Relaxed structures: Ta3W2Mo

In Ta3W2Mo, a fraction x of the Ta atoms was replaced by Nb. Every composition used one cell of 12 atoms with 6 of these sites, and the atoms and the lattice relaxed.

Ta3W2Mo (P4/mmm), relaxed in PBEsol (Quantum ESPRESSO):
{"group": "P4/mmm", "cell": {"a": 3.199, "c": 9.618}, "sites": [["Mo", "1d", 0.5, 0.5, 0.5], ["Ta", "1a", 0, 0, 0], ["Ta", "2g", 0, 0, 0.3346], ["W", "2h", 0.5, 0.5, 0.1669]]}

Ta3W2Mo (P4/mmm), relaxed in N12 (VASP):
{"group": "P4/mmm", "cell": {"a": 3.205, "c": 9.628}, "sites": [["Mo", "1d", 0.5, 0.5, 0.5], ["Ta", "1a", 0, 0, 0], ["Ta", "2g", 0, 0, 0.3343], ["W", "2h", 0.5, 0.5, 0.1668]]}

Ta2NbW2Mo (I4mm), relaxed in PBEsol (Quantum ESPRESSO):
{"group": "I4mm", "cell": {"a": 4.522, "c": 19.239}, "sites": [["Mo", "4b", 0, 0.5, 0.2499], ["Nb", "2a", 0, 0, 0.0002], ["Nb", "2a", 0, 0, 0.6671], ["Ta", "2a", 0, 0, 0.1675], ["Ta", "2a", 0, 0, 0.3327], ["Ta", "2a", 0, 0, 0.4998], ["Ta", "2a", 0, 0, 0.8327], ["W", "4b", 0, 0.5, 0.0835], ["W", "4b", 0, 0.5, 0.4166]]}

Ta2NbW2Mo (I4mm), relaxed in N12 (VASP):
{"group": "I4mm", "cell": {"a": 4.533, "c": 19.27}, "sites": [["Mo", "4b", 0, 0.5, 0.25], ["Nb", "2a", 0, 0, 0.0001], ["Nb", "2a", 0, 0, 0.6671], ["Ta", "2a", 0, 0, 0.1674], ["Ta", "2a", 0, 0, 0.3329], ["Ta", "2a", 0, 0, 0.4998], ["Ta", "2a", 0, 0, 0.8328], ["W", "4b", 0, 0.5, 0.0834], ["W", "4b", 0, 0.5, 0.4166]]}

Ta3Nb3W4Mo2 (I4/mmm), relaxed in PBEsol (Quantum ESPRESSO):
{"group": "I4/mmm", "cell": {"a": 4.522, "c": 19.237}, "sites": [["Mo", "4d", 0, 0.5, 0.25], ["Nb", "2a", 0, 0, 0], ["Nb", "4e", 0, 0, 0.3327], ["Ta", "2b", 0, 0, 0.5], ["Ta", "4e", 0, 0, 0.1673], ["W", "8g", 0, 0.5, 0.0835]]}

Ta3Nb3W4Mo2 (I4/mmm), relaxed in N12 (VASP):
{"group": "I4/mmm", "cell": {"a": 4.533, "c": 19.274}, "sites": [["Mo", "4d", 0, 0.5, 0.25], ["Nb", "2a", 0, 0, 0], ["Nb", "4e", 0, 0, 0.3328], ["Ta", "2b", 0, 0, 0.5], ["Ta", "4e", 0, 0, 0.1671], ["W", "8g", 0, 0.5, 0.0834]]}

TaNb5W4Mo2 (I4mm), relaxed in PBEsol (Quantum ESPRESSO):
{"group": "I4mm", "cell": {"a": 4.521, "c": 19.232}, "sites": [["Mo", "4b", 0, 0.5, 0.2499], ["Nb", "2a", 0, 0, 0.1671], ["Nb", "2a", 0, 0, 0.3327], ["Nb", "2a", 0, 0, 0.5001], ["Nb", "2a", 0, 0, 0.6675], ["Nb", "2a", 0, 0, 0.9998], ["Ta", "2a", 0, 0, 0.8327], ["W", "4b", 0, 0.5, 0.0835], ["W", "4b", 0, 0.5, 0.4166]]}

TaNb5W4Mo2 (I4mm), relaxed in N12 (VASP):
{"group": "I4mm", "cell": {"a": 4.534, "c": 19.281}, "sites": [["Mo", "4b", 0, 0.5, 0.2499], ["Nb", "2a", 0, 0, 0.167], ["Nb", "2a", 0, 0, 0.3329], ["Nb", "2a", 0, 0, 0.5001], ["Nb", "2a", 0, 0, 0.6673], ["Nb", "2a", 0, 0, 0.9998], ["Ta", "2a", 0, 0, 0.8329], ["W", "4b", 0, 0.5, 0.0834], ["W", "4b", 0, 0.5, 0.4166]]}

Nb3W2Mo (P4/mmm), relaxed in r2SCAN (VASP):
{"group": "P4/mmm", "cell": {"a": 3.223, "c": 9.689}, "sites": [["Mo", "1d", 0.5, 0.5, 0.5], ["Nb", "1a", 0, 0, 0], ["Nb", "2g", 0, 0, 0.3343], ["W", "2h", 0.5, 0.5, 0.1668]]}

Nb3W2Mo (P4/mmm), relaxed in PBEsol (Quantum ESPRESSO):
{"group": "P4/mmm", "cell": {"a": 3.198, "c": 9.612}, "sites": [["Mo", "1d", 0.5, 0.5, 0.5], ["Nb", "1a", 0, 0, 0], ["Nb", "2g", 0, 0, 0.3345], ["W", "2h", 0.5, 0.5, 0.167]]}

Nb3W2Mo (P4/mmm), relaxed in N12 (VASP):
{"group": "P4/mmm", "cell": {"a": 3.207, "c": 9.641}, "sites": [["Mo", "1d", 0.5, 0.5, 0.5], ["Nb", "1a", 0, 0, 0], ["Nb", "2g", 0, 0, 0.3342], ["W", "2h", 0.5, 0.5, 0.1669]]}
